Trigonal Ge2Al2Se5 from first principles

This crystal was built from Ge2Ga2Te5 (P-3m1; itself made from Ge2Sb2Te5 by substitution) by replacing Te by Se, then replacing Ga by Al.

How was it computed?
VASP relaxed the cell in rev-vdW-DF2, with PBE PAW potentials (Al, Ge_d, Se), a 500 eV cutoff, Gaussian smearing of 0.1 eV.

Computing times, on virtual CPUs of a shared server
Method | k-points | One run
rev-vdW-DF2 (VASP) | 10×10×2 | not given
r2SCAN (GPAW) | 10×10×2 | 4.5 min on 4 CPUs
One run is the wall time to compute the 9-atom cell from scratch, at fixed geometry with those k-points, plus any analysis of its bands, orbitals and charges, which differs between methods.

The density of states is a broadened average over interpolated bands, and can be 20% or more from the value at the Fermi level itself. The orbitals' densities at the program's own Fermi level add up to more than the rev-vdW-DF2 density of states. Two such values in three are over 10% too low, and some by half.

What does the calculation predict?
Property | rev-vdW-DF2
Formation energy (eV/atom) | −0.543
Volume per atom (Å³) | 22.03
Density of states at E_F (states/eV per atom) | 0.04

It has no band gap in rev-vdW-DF2, and the states at the Fermi level are mainly Se p and Ge p.

Where are the atoms?
data_Ge2Al2Se5
_symmetry_space_group_name_H-M 'P-3m1'
_symmetry_Int_Tables_number 164
_cell_length_a 3.806
_cell_length_b 3.806
_cell_length_c 15.808
_cell_angle_alpha 90
_cell_angle_beta 90
_cell_angle_gamma 120
loop_
_atom_site_label
_atom_site_fract_x
_atom_site_fract_y
_atom_site_fract_z
Al1 0 0 0.3239
Ge1 0.6667 0.3333 0.1069
Se1 0 0 0
Se2 0.3333 0.6667 0.2161
Se3 0.6667 0.3333 0.3997